Relaxed structures: Ta2Si3C5

The amount of Ga in Ta2Si3C5 was varied, by putting it in place of one Si atom (site 3 of 3) in cells of 30 and 20 atoms. In each cell the atoms and the lattice relaxed.

Ga substituting for Si (site 3 of 3) in Ta2Si3C5 (R3m), 11.1% Ga, relaxed in PBEsol (VASP):
30
Lattice="4.7891 2.7643 -0.0005 4.7897 -2.7654 -0.001 1.5987 -0.923 -13.5284" pbc="T T T"
C 4.791 -1.062 -13.389
C 1.718 -0.854 -13.388
C 7.864 -0.854 -13.389
Si 3.195 -1.845 -12.768
Si 6.388 -1.845 -12.768
Ga 4.791 0.92 -12.833
C 3.196 -1.845 -10.839
C 6.388 -1.846 -10.839
C 4.793 0.919 -10.779
Si 3.199 0.001 -10.256
Si 6.386 -0.001 -10.257
Si 9.581 -0.007 -10.257
C 4.791 -2.757 -8.339
C 3.186 -0.005 -8.338
C 6.4 -0.009 -8.339
Ta 4.791 -0.914 -7.443
Ta 7.992 -0.928 -7.433
Ta 6.38 1.838 -7.443
C 1.598 -0.921 -5.27
C 4.79 -0.923 -5.271
C 7.981 -0.922 -5.269
Si 3.193 -1.841 -4.764
Si 6.384 -1.845 -4.765
Si 4.792 0.92 -4.771
C 6.373 -1.851 -2.793
C 3.193 -1.829 -2.793
C 4.801 0.914 -2.794
Ta 3.193 0.003 -1.932
Ta 6.387 -0.002 -1.932
Ta 9.575 -0.003 -1.933

Ga substituting for Si (site 3 of 3) in Ta2Si3C5 (R3m), 16.7% Ga, relaxed in PBEsol (VASP):
20
Lattice="3.1669 0.0008 0.0926 1.5842 2.7438 0 2.3741 -1.3707 27.1023" pbc="T T T"
Ga 3.864 1.426 0.765
C 3.806 1.459 2.765
Si 2.205 0.554 3.299
C 2.15 0.586 5.205
Ta 2.124 2.43 6.099
C 3.643 -0.276 8.355
Si 3.629 1.561 8.839
C 3.572 1.594 10.805
Ta 1.963 0.694 11.652
C 5.067 0.731 13.895
Si 3.467 -0.174 14.432
C 3.411 -0.142 16.357
Si 3.394 1.697 16.91
C 3.34 1.728 18.811
Ta 4.895 0.83 19.782
C 4.827 0.87 21.905
Si 3.226 -0.035 22.462
C 3.171 -0.004 24.335
Ta 4.722 -0.899 25.486
C 4.683 0.953 26.863
